Relaxed structures: Al2O3

In Al2O3, one Al atom in 12 (6-fold site) was replaced by Si or Ga. All runs used one cell of 30 atoms, in which the atoms and the lattice relaxed.

Si substituting for Al (6-fold site) in Al2O3 (C2/m), 1 in 12, relaxed in PBEsol (VASP):
30
Lattice="-1.4077 2.9217 5.5299 -4.5046 1.4594 -5.4864 -5.9109 -4.3792 0.0415" pbc="T T T"
O -4.94 0.005 -4.06
Si -9 -1.46 -3.689
O -7.225 -1.461 -3.124
O -9.165 -0.068 -2.373
O -3.254 1.529 -2.419
Al -7.31 -2.928 -1.698
Al -7.308 0.008 -1.695
O -5.468 -0.007 -1.382
O -5.48 2.925 -1.368
Al -4.509 -1.465 -1.081
Al -4.52 1.463 -1.083
Al -10.436 0.006 -1.041
O -7.629 -1.462 -0.574
O -1.746 0.004 -0.604
O -7.672 1.457 -0.569
O -4.205 -1.547 0.695
O -10.121 0.09 0.734
O -4.179 1.465 0.653
Al -1.384 0.01 1.133
Al -7.294 -1.468 1.169
Al -7.284 1.461 1.155
O -6.272 -2.919 1.495
O -6.344 -0.004 1.464
Al -4.505 0.013 1.792
Al -4.508 2.911 1.796
O -2.664 -0.011 2.421
O -8.578 -1.444 2.459
O -4.653 1.459 3.148
Al -2.818 1.462 3.786
O -6.879 0.006 4.131

Ga substituting for Al (6-fold site) in Al2O3 (C2/m), 1 in 12, relaxed in PBEsol (VASP):
30
Lattice="-1.3684 2.9351 5.4818 -4.5607 1.4675 -5.4857 -5.9288 -4.4022 -0.0041" pbc="T T T"
O -4.968 0.006 -4.072
Ga -9.052 -1.467 -3.781
O -7.168 -1.469 -3.086
O -9.203 0.049 -2.367
O -3.274 1.42 -2.353
Al -7.367 -2.939 -1.735
Al -7.37 0.007 -1.74
O -5.528 0.006 -1.413
O -5.513 2.928 -1.43
Al -4.584 -1.458 -1.137
Al -10.514 -0.005 -1.136
Al -4.581 1.464 -1.111
O -7.701 -1.463 -0.614
O -1.748 -0.011 -0.606
O -7.678 1.474 -0.598
O -4.14 -1.407 0.569
O -10.073 -0.06 0.57
O -4.177 1.468 0.606
Al -7.308 -1.456 1.104
Al -1.372 -0.012 1.115
Al -7.262 1.469 1.115
O -6.391 -2.932 1.384
O -6.341 -0.008 1.408
Al -4.492 0.011 1.746
Al -4.49 2.924 1.751
O -8.579 -1.468 2.379
O -2.653 0.003 2.383
O -4.65 1.466 3.1
Al -2.803 1.465 3.74
O -6.887 0.002 4.09
